Computed properties of MgPb2SSe2 (P3m1)

MgPb2SSe2 was built from MgCd2SSe2 (P3m1; itself made from CdSe by substitution) by replacing Cd by Pb.

How was it computed?
We optimised the atoms and lattice with plane-wave r2SCAN in VASP, keeping the symmetry. We then ran the hybrid HSE06 (VASP) on the result. For comparison we relaxed it with PBEsol (VASP).

Computing times, on virtual CPUs of a shared Intel Xeon server
Method | k-points | One run
r2SCAN (VASP) | 12×12×4 | not given
r2SCAN (GPAW) | 12×12×4 | 3.4 min on 8 CPUs
PBEsol (VASP) | 12×12×4 | not given
TPSS (VASP) | 12×12×4 | not given
TASK (VASP) | 12×12×4 | not given
HSE06 (VASP) | 12×12×4 | not given
B3LYP (VASP) | 5×5×2 | not given
One run is the wall time to compute the 6-atom cell from scratch, at fixed geometry with those k-points, plus any analysis of its bands, orbitals and charges, which differs between methods. HSE06 (VASP) takes its exact exchange from every second k-point along each axis. Semilocal runs correct the energies, forces and stresses of B3LYP (VASP) for a coarse k-mesh, and a single run's time leaves them out.

Spin-orbit coupling is left out of the properties listed below, though the crystal holds Pb. The formation energy's elemental references include the S8 molecule. A review of the runs doubts the band gap and volume per atom from B3LYP (VASP), as this method may have relaxed the cell to another structure than the given one.

Where are the atoms?
The crystal is trigonal (P3m1). Its primitive cell in POSCAR format:
MgPb2SSe2
1.0
4.1235 0 0
-2.0617 3.571 0
0 0 10.3659
Mg S Se Pb
1 1 2 2
Direct
0.3333 0.6667 0.6774
0.6667 0.3333 0.8016
0.3333 0.6667 0.1609
0 0 0.5301
0 0 0.9827
0.6667 0.3333 0.3473

What does the calculation predict?
Property | Method and value
Band gap (eV) | r2SCAN gives 0.65, HSE06 gives 0.81, PBEsol gives 0.24
Formation energy (eV/atom) | r2SCAN gives −0.910, PBEsol gives −0.765
Volume per atom (Å³) | r2SCAN gives 25.44, PBEsol gives 24.75
Harmonic-mean electron mass (m_e) | r2SCAN gives 0.270

In r2SCAN the gap is indirect; the valence edge is mainly Se p, Pb s and S p. The hybrid B3LYP in the program VASP disagrees on the band gap, giving 1.58 eV. TASK in the program VASP disagrees on the band gap, giving 1.32 eV.

What is known of its stability?
At 0 K, the machine-learned potential PET-OMat-S finds no imaginary vibration in a supercell of 24 atoms.